Relaxed structures: TaW2Mo2

Films of TaW2Mo2 with (0001) faces were cut to different thicknesses. Each has the bulk's composition, and bare surfaces. Indices refer to the conventional cell of the ordered crystal (R-3m). The in-plane lattice was held at the bulk's, and all atoms relaxed.

The (0001) surface of TaW2Mo2 (R-3m), 4.6 Å film, relaxed in r2SCAN:
5
Lattice="4.5107 0 0 -2.2553 3.9063 0 0 0 16.6088" pbc="T T F"
Mo 2.255 1.302 6.734
W 0 0 7.464
Ta 0 2.604 8.304
W 2.255 1.302 9.145
Mo 0 0 9.875

The (0001) surface of TaW2Mo2 (R-3m), 4.6 Å film, relaxed in PBEsol:
5
Lattice="4.4832 0 0 -2.2416 3.8826 0 0 0 16.6088" pbc="T T F"
Mo 2.242 1.294 6.741
W 0 0 7.461
Ta 0 2.588 8.304
W 2.242 1.294 9.148
Mo 0 0 9.868

The (0001) surface of TaW2Mo2 (R-3m), 4.6 Å film, relaxed in r2SCAN+SOC:
5
Lattice="4.5122 0 0 -2.2561 3.9077 0 0 0 16.6088" pbc="T T F"
Mo 2.256 1.303 6.732
W 0 0 7.464
Ta 0 2.605 8.304
W 2.256 1.303 9.145
Mo 0 0 9.877

The (0001) surface of TaW2Mo2 (R-3m), 9.1 Å film, relaxed in r2SCAN:
10
Lattice="4.5107 0 0 -2.2553 3.9063 0 0 0 21.1696" pbc="T T F"
Mo 2.255 1.302 6.722
W 0 0 7.43
Ta 0 2.604 8.175
W 2.255 1.302 9.228
Mo 0 0 10.063
Mo 0 2.604 11.107
W 2.255 1.302 11.942
Ta 0 0 12.994
W 0 2.604 13.74
Mo 2.255 1.302 14.448

The (0001) surface of TaW2Mo2 (R-3m), 9.1 Å film, relaxed in PBEsol:
10
Lattice="4.4832 0 0 -2.2416 3.8826 0 0 0 21.1696" pbc="T T F"
Mo 2.242 1.294 6.74
W 0 0 7.444
Ta 0 2.588 8.192
W 2.242 1.294 9.241
Mo 0 0 10.067
Mo 0 2.588 11.103
W 2.242 1.294 11.928
Ta 0 0 12.978
W 0 2.588 13.726
Mo 2.242 1.294 14.429

The (0001) surface of TaW2Mo2 (R-3m), 9.1 Å film, relaxed in r2SCAN+SOC:
10
Lattice="4.5122 0 0 -2.2561 3.9077 0 0 0 21.1696" pbc="T T F"
Mo 2.256 1.303 6.721
W 0 0 7.435
Ta 0 2.605 8.182
W 2.256 1.303 9.228
Mo 0 0 10.067
Mo 0 2.605 11.102
W 2.256 1.303 11.942
Ta 0 0 12.987
W 0 2.605 13.735
Mo 2.256 1.303 14.449

The (0001) surface of TaW2Mo2 (R-3m), 13.7 Å film, relaxed in r2SCAN+SOC:
15
Lattice="4.5122 0 0 -2.2561 3.9077 0 0 0 25.7305" pbc="T T F"
Mo 2.256 1.303 6.711
W 0 0 7.428
Ta 0 2.605 8.189
W 2.256 1.303 9.209
Mo 0 0 10.076
Mo 0 2.605 11.055
W 2.256 1.303 11.945
Ta 0 0 12.865
W 0 2.605 13.785
Mo 2.256 1.303 14.675
Mo 0 0 15.655
W 0 2.605 16.521
Ta 2.256 1.303 17.542
W 0 0 18.303
Mo 0 2.605 19.019
